Relaxed structures: CoSi

In strained CoSi, one Si atom in 16 (site 2 of 2) was replaced by Ga, As or Bi. All runs used one cell of 32 atoms, in which the atoms and the lattice normal to the strained plane relaxed.

CoSi (R3), under +1.6% of biaxial strain in the (111) plane, relaxed in PBEsol (VASP):
{"group": "R3", "cell": {"a": 6.302, "c": 7.512}, "sites": [["Co", "3a", 0, 0, 0.8546], ["Co", "9b", 0.0956, 0.6937, 0.0479], ["Si", "3a", 0, 0, 0.1578], ["Si", "9b", 0.0424, 0.2718, 0.6146]]}

CoSi (R3), under +1.6% of biaxial strain in the (111) plane, relaxed in r2SCAN (VASP):
{"group": "R3", "cell": {"a": 6.302, "c": 7.506}, "sites": [["Co", "3a", 0, 0, 0.8546], ["Co", "9b", 0.0955, 0.6935, 0.0479], ["Si", "3a", 0, 0, 0.1574], ["Si", "9b", 0.0421, 0.2718, 0.6148]]}

Ga substituting for Si (site 2 of 2) in CoSi (R3), under +1.6% of biaxial strain in the (111) plane, 1 in 16, spin-polarized, relaxed in PBEsol (VASP):
{"group": "R3", "cell": {"a": 12.605, "c": 7.559}, "sites": [["Co", "3a", 0, 0, 0.848], ["Co", "9b", 0.0006, 0.5007, 0.8555], ["Co", "9b", 0.0122, 0.6318, 0.3811], ["Co", "9b", 0.0135, 0.1361, 0.3867], ["Co", "9b", 0.0343, 0.2138, 0.7153], ["Co", "9b", 0.1765, 0.4614, 0.7116], ["Ga", "3a", 0, 0, 0.1588], ["Si", "9b", 0.0005, 0.5009, 0.1575], ["Si", "9b", 0.0519, 0.355, 0.9472], ["Si", "9b", 0.0522, 0.8555, 0.9475], ["Si", "9b", 0.1363, 0.115, 0.6138], ["Si", "9b", 0.1464, 0.698, 0.9482]]}

As substituting for Si (site 2 of 2) in CoSi (R3), under +1.6% of biaxial strain in the (111) plane, 1 in 16, relaxed in PBEsol (VASP):
{"group": "R3", "cell": {"a": 12.605, "c": 7.549}, "sites": [["As", "3a", 0, 0, 0.1591], ["Co", "3a", 0, 0, 0.8538], ["Co", "9b", 0.0011, 0.501, 0.8545], ["Co", "9b", 0.0132, 0.1329, 0.383], ["Co", "9b", 0.0139, 0.6312, 0.3808], ["Co", "9b", 0.0339, 0.2148, 0.714], ["Co", "9b", 0.1798, 0.4648, 0.7147], ["Si", "9b", 0.0518, 0.3544, 0.9478], ["Si", "9b", 0.0532, 0.853, 0.9443], ["Si", "9b", 0.136, 0.1148, 0.6153], ["Si", "9b", 0.1428, 0.6984, 0.9507], ["Si", "9b", 0.1665, 0.3338, 0.4905]]}

Bi substituting for Si (site 2 of 2) in CoSi (R3), under +1.6% of biaxial strain in the (111) plane, 1 in 16, relaxed in PBEsol (VASP):
{"group": "R3", "cell": {"a": 12.605, "c": 7.713}, "sites": [["Bi", "3a", 0, 0, 0.1589], ["Co", "3a", 0, 0, 0.8379], ["Co", "9b", 0.0036, 0.5039, 0.856], ["Co", "9b", 0.012, 0.6286, 0.3813], ["Co", "9b", 0.0123, 0.139, 0.3949], ["Co", "9b", 0.0331, 0.214, 0.7148], ["Co", "9b", 0.1731, 0.4568, 0.7099], ["Si", "9b", 0.0508, 0.3551, 0.9454], ["Si", "9b", 0.0556, 0.8529, 0.9384], ["Si", "9b", 0.1377, 0.1165, 0.6152], ["Si", "9b", 0.1411, 0.701, 0.9557], ["Si", "9b", 0.1664, 0.8328, 0.4895]]}

Bi substituting for Si (site 2 of 2) in CoSi (R3), under +1.6% of biaxial strain in the (111) plane, 1 in 16, relaxed in r2SCAN (VASP):
{"group": "R3", "cell": {"a": 12.605, "c": 7.715}, "sites": [["Bi", "3a", 0, 0, 0.1585], ["Co", "3a", 0, 0, 0.8376], ["Co", "9b", 0.0038, 0.5041, 0.8562], ["Co", "9b", 0.0119, 0.6284, 0.3813], ["Co", "9b", 0.0122, 0.139, 0.395], ["Co", "9b", 0.033, 0.214, 0.7146], ["Co", "9b", 0.1727, 0.4566, 0.7098], ["Si", "9b", 0.0508, 0.355, 0.9455], ["Si", "9b", 0.0558, 0.8526, 0.9378], ["Si", "9b", 0.1378, 0.1167, 0.6154], ["Si", "9b", 0.1411, 0.7013, 0.9565], ["Si", "9b", 0.1664, 0.8328, 0.4892]]}
